Relaxed structures: TiNbSi4

Films of TiNbSi4 were cut with (001) or (110) faces. Each has the bulk's composition, and bare surfaces. Indices refer to the conventional cell of the ordered crystal (C2/m). The in-plane lattice was held at the bulk's, and all atoms relaxed.

TiNbSi4 (C2/m), relaxed in r2SCAN+D3(BJ):
{"group": "C2/m", "cell": {"a": 13.637, "b": 3.512, "c": 7.151, "beta": 90.08}, "sites": [["Nb", "4i", 0.1062, 0, 0.6253], ["Si", "4i", 0.057, 0.5, 0.8778], ["Si", "4i", 0.0592, 0.5, 0.372], ["Si", "4i", 0.2471, 0, 0.3717], ["Si", "4i", 0.248, 0.5, 0.1225], ["Ti", "4i", 0.1042, 0, 0.1245]]}

The (001) surface of TiNbSi4 (C2/m), 14.3 Å film, relaxed in r2SCAN:
24
Lattice="7.1178 0.018 0 -0.8841 3.4178 0 0 0 25.5378" pbc="T T F"
Si 6.073 1.571 6.37
Si 2.906 2.575 6.489
Nb 1.404 0.363 6.655
Si 3.393 0.878 8.222
Si 0.291 1.898 8.312
Ti 4.878 3.085 8.281
Si 2.873 2.567 10.026
Ti 1.391 0.36 10.095
Si 5.901 1.526 10.055
Si 3.3 0.854 11.837
Si 0.316 1.905 11.851
Nb 4.814 3.068 11.879
Nb 1.394 0.361 13.659
Si 5.891 1.524 13.687
Si 2.908 2.575 13.701
Ti 4.817 3.069 15.443
Si 3.335 0.863 15.512
Si 0.307 1.903 15.483
Si 5.917 1.531 17.226
Ti 1.33 0.344 17.256
Si 2.815 2.551 17.316
Nb 4.804 3.066 18.883
Si 3.302 0.854 19.048
Si 0.135 1.858 19.168

The (001) surface of TiNbSi4 (C2/m), 14.3 Å film, relaxed in PBEsol:
24
Lattice="7.0275 0 0 -0.8816 3.4078 0 0 0 25.5378" pbc="T T F"
Si 5.937 1.536 6.392
Si 2.883 2.564 6.484
Nb 1.374 0.355 6.656
Si 3.35 0.867 8.226
Si 0.304 1.897 8.316
Ti 4.816 3.064 8.308
Si 2.826 2.549 10.024
Ti 1.359 0.352 10.097
Si 5.801 1.501 10.059
Si 3.253 0.842 11.835
Si 0.333 1.904 11.848
Nb 4.76 3.049 11.881
Nb 1.361 0.352 13.657
Si 5.787 1.497 13.69
Si 2.867 2.56 13.702
Ti 4.761 3.05 15.441
Si 3.294 0.852 15.514
Si 0.319 1.901 15.479
Ti 1.304 0.337 17.23
Si 5.817 1.505 17.222
Si 2.77 2.535 17.312
Nb 4.747 3.046 18.882
Si 3.238 0.838 19.054
Si 0.183 1.865 19.145

The (001) surface of TiNbSi4 (C2/m), 14.3 Å film, relaxed in r2SCAN+D3(BJ):
24
Lattice="7.0408 0.0078 0 -0.8795 3.3997 0 0 0 25.5378" pbc="T T F"
Si 5.969 1.544 6.386
Si 2.891 2.561 6.498
Nb 1.385 0.358 6.656
Si 3.353 0.867 8.237
Si 0.288 1.888 8.316
Ti 4.826 3.062 8.308
Si 2.836 2.547 10.033
Ti 1.365 0.353 10.101
Si 5.832 1.509 10.064
Si 3.26 0.843 11.838
Si 0.322 1.897 11.851
Nb 4.766 3.046 11.882
Nb 1.37 0.354 13.655
Si 5.814 1.504 13.686
Si 2.875 2.557 13.7
Ti 4.77 3.048 15.437
Si 3.3 0.854 15.505
Si 0.304 1.892 15.474
Ti 1.31 0.339 17.23
Si 5.848 1.513 17.222
Si 2.783 2.533 17.301
Nb 4.751 3.043 18.881
Si 3.245 0.839 19.04
Si 0.167 1.857 19.152

The (110) surface of TiNbSi4 (C2/m), 10.2 Å film, relaxed in r2SCAN:
36
Lattice="7.1795 -0.0004 0 -0.0088 7.1178 0 0 0 22.5146" pbc="T T F"
Nb 2.678 5.76 6.724
Ti 6.284 5.772 6.72
Si 0.883 3.87 7.006
Si 4.486 3.918 7
Si 2.678 1.301 7.431
Si 6.297 1.302 7.415
Si 0.877 6.972 8.021
Si 4.493 6.964 7.99
Si 2.673 4.224 8.681
Si 6.287 4.248 8.673
Ti 0.901 2.272 9.184
Nb 4.481 2.298 9.184
Nb 2.687 6.622 9.933
Ti 6.272 6.628 9.903
Si 0.881 4.669 10.419
Si 4.499 4.726 10.411
Si 2.671 2.109 11.038
Si 6.301 2.09 11.037
Si 0.879 0.588 11.477
Si 4.508 0.57 11.476
Si 2.671 5.07 12.103
Si 6.289 5.127 12.095
Ti 0.898 3.168 12.612
Nb 4.483 3.174 12.581
Nb 2.698 0.38 13.33
Ti 6.278 0.406 13.331
Si 0.883 5.548 13.842
Si 4.498 5.572 13.834
Si 2.678 2.832 14.525
Si 6.293 2.824 14.494
Si 0.882 1.376 15.1
Si 4.501 1.377 15.084
Si 2.684 5.878 15.515
Si 6.287 5.925 15.508
Ti 0.887 4.024 15.794
Nb 4.493 4.036 15.791

The (110) surface of TiNbSi4 (C2/m), 10.2 Å film, relaxed in PBEsol:
36
Lattice="7.1677 0 0 -0.0083 7.0275 0 0 0 22.5146" pbc="T T F"
Nb 2.669 5.661 6.723
Ti 6.279 5.667 6.706
Si 0.881 3.764 7.016
Si 4.482 3.817 7.006
Si 2.673 1.29 7.434
Si 6.289 1.305 7.412
Si 0.87 6.841 8.025
Si 4.493 6.829 7.992
Si 2.668 4.146 8.694
Si 6.278 4.175 8.682
Ti 0.899 2.215 9.202
Nb 4.476 2.238 9.201
Nb 2.682 6.541 9.926
Ti 6.263 6.548 9.899
Si 0.878 4.605 10.418
Si 4.493 4.66 10.41
Si 2.664 2.105 11.039
Si 6.294 2.091 11.038
Si 4.504 0.539 11.475
Si 0.874 0.554 11.477
Si 2.666 5.012 12.105
Si 6.281 5.067 12.096
Ti 0.897 3.124 12.615
Nb 4.477 3.131 12.589
Nb 2.692 0.407 13.314
Ti 6.268 0.43 13.312
Si 0.881 5.497 13.833
Si 4.492 5.526 13.821
Si 2.667 2.844 14.523
Si 6.29 2.832 14.49
Si 0.879 1.34 15.103
Si 4.494 1.354 15.081
Si 2.677 5.855 15.509
Si 6.279 5.908 15.499
Ti 0.88 4.005 15.808
Nb 4.49 4.011 15.791

The (110) surface of TiNbSi4 (C2/m), 10.2 Å film, relaxed in r2SCAN+D3(BJ):
36
Lattice="7.1509 -0.0004 0 -0.0087 7.0408 0 0 0 22.5146" pbc="T T F"
Nb 2.665 5.681 6.719
Ti 6.261 5.691 6.711
Si 0.877 3.789 7.016
Si 4.471 3.841 7.007
Si 2.667 1.292 7.432
Si 6.274 1.298 7.413
Si 0.871 6.879 8.021
Si 4.478 6.869 7.989
Si 2.661 4.167 8.69
Si 6.263 4.193 8.682
Ti 0.897 2.23 9.198
Nb 4.465 2.256 9.197
Nb 2.675 6.552 9.931
Ti 6.248 6.559 9.9
Si 0.876 4.614 10.421
Si 4.482 4.672 10.413
Si 2.659 2.096 11.041
Si 6.277 2.077 11.04
Si 0.873 0.572 11.474
Si 4.492 0.554 11.473
Si 2.66 5.019 12.102
Si 6.266 5.076 12.093
Ti 0.894 3.131 12.615
Nb 4.467 3.138 12.584
Nb 2.686 0.394 13.318
Ti 6.254 0.419 13.317
Si 0.879 5.497 13.832
Si 4.481 5.524 13.825
Si 2.664 2.821 14.526
Si 6.271 2.811 14.494
Si 0.877 1.352 15.102
Si 4.484 1.357 15.083
Si 2.671 5.849 15.507
Si 6.265 5.901 15.499
Ti 0.881 3.999 15.803
Nb 4.477 4.009 15.796
